Relaxed structures: TlBiSe2

Films of TlBiSe2 with (11-20) faces were cut to different thicknesses. Each has the bulk's composition, and bare surfaces. Indices refer to the conventional cell of the ordered crystal (R-3m). The in-plane lattice was held at the bulk's, and all atoms relaxed.

The (11-20) surface of TlBiSe2 (R-3m), 4.3 Å film, relaxed in PBE (VASP):
8
Lattice="8.0334 -0.0001 0 -2.3195 7.1079 0 0 0 15.1583" pbc="T T F"
Tl 4.017 0 6.367
Se 1.229 1.748 6.712
Se 4.485 5.36 6.712
Bi -1.16 3.554 6.806
Bi 0 0 8.352
Se 5.645 1.806 8.446
Se 0.069 5.302 8.446
Tl 2.857 3.554 8.792

The (11-20) surface of TlBiSe2 (R-3m), 6.5 Å film, relaxed in PBE (VASP):
12
Lattice="8.0334 -0.0001 0 -2.3195 7.1079 0 0 0 17.3166" pbc="T T F"
Tl 4.017 0 6.427
Se 1.125 1.784 6.585
Se 4.589 5.324 6.585
Bi -1.16 3.554 6.671
Bi 0 0 8.658
Se 5.684 1.86 8.658
Tl 2.857 3.554 8.658
Se 0.03 5.248 8.658
Bi -1.16 3.554 10.646
Se 1.125 1.784 10.732
Se 4.589 5.324 10.732
Tl 4.017 0 10.89

The (11-20) surface of TlBiSe2 (R-3m), 8.6 Å film, relaxed in PBE (VASP):
16
Lattice="8.0334 -0.0001 0 -2.3195 7.1079 0 0 0 19.4749" pbc="T T F"
Tl 4.017 0 6.355
Se 1.209 1.741 6.567
Se 4.505 5.366 6.567
Bi -1.16 3.554 6.721
Bi 0 0 8.325
Se 5.663 1.836 8.445
Se 0.051 5.272 8.445
Tl 2.857 3.554 8.57
Tl 4.017 0 10.905
Se 1.211 1.718 11.03
Se 4.503 5.39 11.03
Bi -1.16 3.554 11.15
Bi 0 0 12.754
Se 5.665 1.812 12.908
Se 0.049 5.295 12.908
Tl 2.857 3.554 13.12

The (11-20) surface of TlBiSe2 (R-3m), 10.8 Å film, relaxed in PBE (VASP):
20
Lattice="8.0334 -0.0001 0 -2.3195 7.1079 0 0 0 21.6332" pbc="T T F"
Tl 4.017 0 6.437
Se 1.133 1.751 6.546
Se 4.581 5.357 6.546
Bi -1.16 3.554 6.769
Bi 0 0 8.507
Se 5.669 1.844 8.625
Tl 2.857 3.554 8.575
Se 0.045 5.264 8.625
Tl 4.017 0 10.817
Se 1.163 1.704 10.817
Bi -1.16 3.554 10.817
Se 4.551 5.404 10.817
Se 5.669 1.844 13.008
Se 0.045 5.264 13.008
Bi 0 0 13.126
Tl 2.857 3.554 13.058
Bi -1.16 3.554 14.864
Se 1.133 1.751 15.087
Se 4.581 5.357 15.087
Tl 4.017 0 15.196
